Relaxed structures: TiMo2TaSi4

One point defect at a time was put into TiMo2TaSi4: Si vacancy (next to 2 Mo, 6 Si, 2 Ta and 2 Ti); Si vacancy (next to 4 Mo, 6 Si, 1 Ta and 1 Ti); Mo-on-Ti antisite. The perfect cell has 32 atoms. Its lattice was held, and the atoms relaxed.

A neutral Si vacancy (next to 2 Mo, 6 Si, 2 Ta and 2 Ti) in TiMo2TaSi4 (Pmm2), 32-atom cell, relaxed in r2SCAN:
31
Lattice="-6.236 0 -4.781 6.236 0 -4.781 0 -7.9609 0" pbc="T T T"
Ta -1.552 -3.924 -7.199
Ta 1.552 -3.924 -7.199
Ti -1.558 -0.061 -7.168
Ti 1.558 -0.061 -7.168
Si 0 -6.013 -6.786
Si -3.113 -1.968 -6.561
Si 3.113 -1.968 -6.561
Si -3.185 -5.978 -6.458
Si 3.185 -5.978 -6.458
Mo 0 -4.227 -4.872
Mo 0 -7.69 -4.808
Mo -3.145 -3.938 -4.825
Mo 3.145 -3.938 -4.825
Si -1.252 -1.975 -4.778
Si 1.252 -1.975 -4.778
Mo -3.135 -0.062 -4.83
Mo 3.135 -0.062 -4.83
Si -1.76 -5.987 -4.163
Si 1.76 -5.987 -4.163
Si -4.817 -1.963 -4.172
Si 4.817 -1.963 -4.172
Si -4.566 -5.998 -4.109
Si 4.566 -5.998 -4.109
Ta -1.559 -3.875 -2.506
Ta 1.559 -3.875 -2.506
Ti -1.557 -0.099 -2.497
Ti 1.557 -0.099 -2.497
Si 0 -5.995 -1.983
Si 0 -1.969 -1.59
Mo 0 -7.839 -0.053
Mo 0 -4.092 -0.083

A neutral Si vacancy (next to 2 Mo, 6 Si, 2 Ta and 2 Ti) in TiMo2TaSi4 (Pmm2), 32-atom cell, relaxed in PBEsol:
31
Lattice="-6.1697 0 -4.771 6.1697 0 -4.771 0 -7.9556 0" pbc="T T T"
Ta -1.533 -3.931 -7.187
Ta 1.533 -3.931 -7.187
Ti -1.537 -0.054 -7.161
Ti 1.537 -0.054 -7.161
Si 0 -6.012 -6.706
Si -3.1 -1.961 -6.579
Si 3.1 -1.961 -6.579
Si -3.143 -5.983 -6.469
Si 3.143 -5.983 -6.469
Mo 0 -4.186 -4.871
Mo 0 -7.733 -4.813
Mo -3.117 -3.938 -4.837
Mo 3.117 -3.938 -4.837
Mo -3.107 -0.054 -4.841
Mo 3.107 -0.054 -4.841
Si -1.288 -1.977 -4.674
Si 1.288 -1.977 -4.674
Si -1.715 -5.984 -4.185
Si 1.715 -5.984 -4.185
Si -4.561 -5.994 -4.122
Si 4.561 -5.994 -4.122
Si -4.728 -1.961 -4.133
Si 4.728 -1.961 -4.133
Ta -1.538 -3.905 -2.515
Ta 1.538 -3.905 -2.515
Ti -1.534 -0.065 -2.507
Ti 1.534 -0.065 -2.507
Si 0 -5.988 -1.848
Si 0 -1.963 -1.632
Mo 0 -7.883 -0.056
Mo 0 -4.039 -0.077

A neutral Si vacancy (next to 4 Mo, 6 Si, 1 Ta and 1 Ti) in TiMo2TaSi4 (Pmm2), 32-atom cell, relaxed in r2SCAN:
31
Lattice="-6.236 0 -4.781 6.236 0 -4.781 0 -7.9609 0" pbc="T T T"
Ta 1.559 -3.701 -7.3
Ti 1.559 -0.296 -7.287
Ti -1.584 -7.755 -7.227
Ta -1.57 -4.176 -7.228
Si 0.304 -6.008 -6.895
Si 2.814 -6.008 -6.895
Si -2.892 -1.966 -6.461
Si -0.219 -1.97 -6.476
Si 3.337 -1.97 -6.476
Si -3.395 -5.987 -6.35
Mo 0.015 -7.906 -4.868
Mo 3.103 -7.906 -4.868
Mo 0.012 -4.04 -4.85
Mo 3.106 -4.04 -4.85
Mo -3.084 -3.944 -4.82
Mo -3.084 -0.032 -4.819
Si -4.677 -1.966 -4.594
Si -1.593 -5.986 -4.483
Si 4.711 -5.986 -4.483
Si 1.559 -1.974 -4.523
Si -1.444 -1.958 -4.052
Si 4.562 -1.958 -4.052
Si 1.559 -6 -4.018
Ti 1.559 -0.224 -2.452
Ti -1.534 -7.755 -2.446
Ta -1.548 -4.176 -2.447
Ta 1.559 -3.759 -2.448
Si -0.226 -1.966 -1.68
Si 0.277 -5.987 -1.569
Mo -0.034 -3.944 -0.039
Mo -0.034 -0.032 -0.038

A neutral Si vacancy (next to 4 Mo, 6 Si, 1 Ta and 1 Ti) in TiMo2TaSi4 (Pmm2), 32-atom cell, relaxed in PBEsol:
31
Lattice="-6.1697 0 -4.771 6.1697 0 -4.771 0 -7.9556 0" pbc="T T T"
Ta 1.542 -3.77 -7.316
Ti 1.542 -0.226 -7.301
Ti -1.566 -7.782 -7.227
Ta -1.553 -4.144 -7.228
Si 0.256 -6.006 -6.783
Si 2.829 -6.006 -6.783
Si -2.896 -1.962 -6.467
Si -0.169 -1.965 -6.493
Si 3.254 -1.965 -6.493
Si -3.333 -5.987 -6.343
Mo 0.017 -7.922 -4.866
Mo 3.068 -7.922 -4.866
Mo 0.017 -4.014 -4.856
Mo 3.068 -4.014 -4.856
Mo -3.052 -3.946 -4.828
Mo -3.054 -0.029 -4.823
Si -4.627 -1.963 -4.5
Si -1.558 -5.984 -4.421
Si 4.642 -5.984 -4.421
Si 1.542 -1.967 -4.414
Si 1.542 -5.996 -4.065
Si -1.462 -1.958 -4.075
Si 4.546 -1.958 -4.075
Ti -1.519 -7.782 -2.456
Ta -1.532 -4.144 -2.457
Ta 1.542 -3.807 -2.457
Ti 1.542 -0.173 -2.452
Si -0.189 -1.962 -1.696
Si 0.248 -5.987 -1.572
Mo -0.033 -3.946 -0.057
Mo -0.031 -0.029 -0.052

A neutral Mo-on-Ti antisite in TiMo2TaSi4 (Pmm2), 32-atom cell, relaxed in r2SCAN:
{"group": "Amm2", "cell": {"a": 7.961, "b": 12.472, "c": 9.562}, "sites": [["Mo", "2a", 0, 0, 0.8917], ["Mo", "4d", 0, 0.1247, 0.6338], ["Mo", "4d", 0, 0.1266, 0.1372], ["Mo", "4e", 0.5, 0.1239, 0.6357], ["Mo", "4e", 0.5, 0.1255, 0.1364], ["Si", "4c", 0.2449, 0, 0.0729], ["Si", "4c", 0.2488, 0, 0.5641], ["Si", "8f", 0.2444, 0.1214, 0.8059], ["Si", "8f", 0.2475, 0.2479, 0.5699], ["Si", "8f", 0.2477, 0.1268, 0.3075], ["Ta", "2b", 0.5, 0, 0.3845], ["Ta", "2b", 0.5, 0, 0.8897], ["Ta", "4e", 0.5, 0.2483, 0.8872], ["Ti", "2a", 0, 0, 0.3843], ["Ti", "4d", 0, 0.2482, 0.8851]]}

A neutral Mo-on-Ti antisite in TiMo2TaSi4 (Pmm2), 32-atom cell, relaxed in PBEsol:
{"group": "Amm2", "cell": {"a": 7.956, "b": 12.339, "c": 9.542}, "sites": [["Mo", "2a", 0, 0, 0.8911], ["Mo", "4d", 0, 0.1248, 0.6342], ["Mo", "4d", 0, 0.1265, 0.1376], ["Mo", "4e", 0.5, 0.124, 0.6363], ["Mo", "4e", 0.5, 0.1254, 0.1369], ["Si", "4c", 0.2446, 0, 0.0707], ["Si", "4c", 0.2483, 0, 0.5636], ["Si", "8f", 0.2443, 0.1219, 0.8067], ["Si", "8f", 0.2471, 0.1265, 0.3078], ["Si", "8f", 0.2475, 0.2484, 0.5684], ["Ta", "2b", 0.5, 0, 0.3854], ["Ta", "2b", 0.5, 0, 0.8897], ["Ta", "4e", 0.5, 0.2487, 0.8875], ["Ti", "2a", 0, 0, 0.3849], ["Ti", "4d", 0, 0.2482, 0.886]]}
